Relaxed structures: HfTiC2

One point defect at a time was put into HfTiC2: C vacancy; Hf vacancy; Ti-on-Hf antisite. The perfect cell has 28 atoms. Its lattice was held, and the atoms relaxed.

A neutral C vacancy in HfTiC2 (R-3m), 28-atom cell, relaxed in LDA (VASP):
{"group": "R3", "cell": {"a": 8.305, "c": 15.296}, "sites": [["C", "3a", 0, 0, 0.817], ["C", "9b", 0.0449, 0.8073, 0.4838], ["C", "9b", 0.051, 0.8094, 0.9921], ["C", "9b", 0.1419, 0.4299, 0.8167], ["C", "9b", 0.1425, 0.4264, 0.3259], ["Hf", "3a", 0, 0, 0.5692], ["Hf", "9b", 0.0486, 0.8045, 0.2362], ["Hf", "9b", 0.1426, 0.4304, 0.5722], ["Ti", "3a", 0, 0, 0.0725], ["Ti", "9b", 0.0421, 0.8074, 0.7374], ["Ti", "9b", 0.1302, 0.4134, 0.074]]}

A neutral Hf vacancy in HfTiC2 (R-3m), 28-atom cell, relaxed in LDA (VASP):
{"group": "R-3", "cell": {"a": 8.305, "c": 15.296}, "sites": [["C", "6c", 0, 0, 0.2444], ["C", "18f", 0.0446, 0.8079, 0.4202], ["C", "18f", 0.0496, 0.8052, 0.9089], ["Hf", "18f", 0.0507, 0.8076, 0.6663], ["Ti", "3b", 0, 0, 0.5], ["Ti", "18f", 0.0485, 0.8143, 0.1649]]}

A neutral Ti-on-Hf antisite in HfTiC2 (R-3m), 28-atom cell, relaxed in LDA (VASP):
{"group": "R-3", "cell": {"a": 8.305, "c": 15.296}, "sites": [["C", "6c", 0, 0, 0.2455], ["C", "18f", 0.0464, 0.8139, 0.9138], ["C", "18f", 0.0476, 0.8091, 0.421], ["Hf", "18f", 0.049, 0.8089, 0.6666], ["Ti", "3a", 0, 0, 0], ["Ti", "3b", 0, 0, 0.5], ["Ti", "18f", 0.047, 0.8104, 0.1661]]}
